Computed properties of Mg5Pd3 (Cmmm)

Mg5Pd3 was modelled from Mg5Au3 (Cmmm) by replacing Au by Ag, then replacing Ag by Pd.

We optimised the atoms and lattice with plane-wave r2SCAN in VASP, keeping the symmetry. For comparison we relaxed it with the machine-learned potential MACE-MPA-0.

Computing times, on virtual CPUs of a shared Intel Xeon server
Method | k-points | One run
r2SCAN (VASP) | 7×7×8 | not given
r2SCAN (GPAW) | 7×7×8 | 6 min on 8 CPUs
MACE-MPA-0 | n/a | under 1 s on 1 CPU
One run is the wall time to compute the 8-atom cell from scratch, at fixed geometry with those k-points, plus any analysis of its bands, orbitals and charges, which differs between methods.

The density of states is a broadened average over interpolated bands, and can be 20% or more from the value at the Fermi level itself.

data_Mg5Pd3
_symmetry_space_group_name_H-M 'Cmmm'
_symmetry_Int_Tables_number 65
_cell_length_a 6.785
_cell_length_b 8.952
_cell_length_c 4.431
_cell_angle_alpha 90
_cell_angle_beta 90
_cell_angle_gamma 90
loop_
_atom_site_label
_atom_site_fract_x
_atom_site_fract_y
_atom_site_fract_z
Mg1 0 0 0
Mg2 0.25 0.25 0
Mg3 0.2791 0 0.5
Pd1 0 0.5 0
Pd2 0 0.2308 0.5

At 0 K, MACE-MPA-0 finds no imaginary vibration in a supercell of 64 atoms.

Method | Formation energy (eV/atom) | Volume per atom (Å³) | Bulk modulus (GPa) | Density of states at E_F (states/eV per atom)
r2SCAN | −0.543 | 16.82 | n/a | 0.35
MACE-MPA-0 | −0.552 | 17.36 | 70 | n/a

It has no band gap in r2SCAN, and the states at the Fermi level are mainly Pd d and Pd p. The force field EAM has no result, as it relaxes the crystal to another structure.